Relaxed structures: NbMoS4

Biaxial strain was applied to NbMoS4 in the (0001) plane. Positive strain is tensile. The atoms and the rest of the lattice relaxed, so that the only stress is the imposed one.

NbMoS4 (P-6m2), +1.5% biaxial strain in the (0001) plane, relaxed in PBE+D3(BJ):
{"group": "P-6m2", "cell": {"a": 3.274, "c": 11.936}, "sites": [["Mo", "1d", "1/3", "2/3", 0.5], ["Nb", "1e", "2/3", "1/3", 0], ["S", "2h", "1/3", "2/3", 0.1321], ["S", "2i", "2/3", "1/3", 0.3724]]}

NbMoS4 (P-6m2), +4.5% biaxial strain in the (0001) plane, relaxed in PBE+D3(BJ):
{"group": "P-6m2", "cell": {"a": 3.371, "c": 11.831}, "sites": [["Mo", "1d", "1/3", "2/3", 0.5], ["Nb", "1e", "2/3", "1/3", 0], ["S", "2h", "1/3", "2/3", 0.1304], ["S", "2i", "2/3", "1/3", 0.3736]]}

NbMoS4 (P-6m2), +4.5% biaxial strain in the (0001) plane, other dimensions held, relaxed in PBE+D3(BJ):
{"group": "P-6m2", "cell": {"a": 3.371, "c": 11.975}, "sites": [["Mo", "1d", "1/3", "2/3", 0.5], ["Nb", "1e", "2/3", "1/3", 0], ["S", "2h", "1/3", "2/3", 0.1291], ["S", "2i", "2/3", "1/3", 0.375]]}
